Relaxed structures: Pb2HfTiO6

Hydrostatic pressure was applied to Pb2HfTiO6. The atoms and the lattice relaxed at each pressure.

Pb2HfTiO6 (P4/mmm), at 5 GPa, relaxed in PBEsol (VASP):
{"group": "P4/mmm", "cell": {"a": 4.0, "c": 7.918}, "sites": [["Hf", "1d", 0.5, 0.5, 0.5], ["O", "2e", 0, 0.5, 0.5], ["O", "2f", 0, 0.5, 0], ["O", "2h", 0.5, 0.5, 0.2397], ["Pb", "2g", 0, 0, 0.2388], ["Ti", "1c", 0.5, 0.5, 0]]}
